Relaxed structures: Au

In pure Au, a fraction x of the Au atoms was replaced by Pd. Every composition used one cell of 4 atoms, and the atoms and the lattice relaxed.

PdAu3 (Fm-3m), unstable to distortion according to a learned potential, relaxed in PBE (VASP):
{"group": "Fm-3m", "cell": {"a": 6.522}, "sites": [["Au", "4b", 0, 0, 0.5], ["Au", "8c", 0.25, 0.25, 0.25], ["Pd", "4a", 0, 0, 0]]}

PdAu (Pm-3m), relaxed in PBE (VASP):
{"group": "Pm-3m", "cell": {"a": 3.219}, "sites": [["Au", "1b", 0.5, 0.5, 0.5], ["Pd", "1a", 0, 0, 0]]}

Pd3Au (Fm-3m), unstable to distortion according to a learned potential, relaxed in PBE (VASP):
{"group": "Fm-3m", "cell": {"a": 6.355}, "sites": [["Au", "4a", 0, 0, 0], ["Pd", "4b", 0, 0, 0.5], ["Pd", "8c", 0.25, 0.25, 0.25]]}

Pd (Im-3m), relaxed in PBE (VASP):
{"group": "Im-3m", "cell": {"a": 3.136}, "sites": [["Pd", "2a", 0, 0, 0]]}
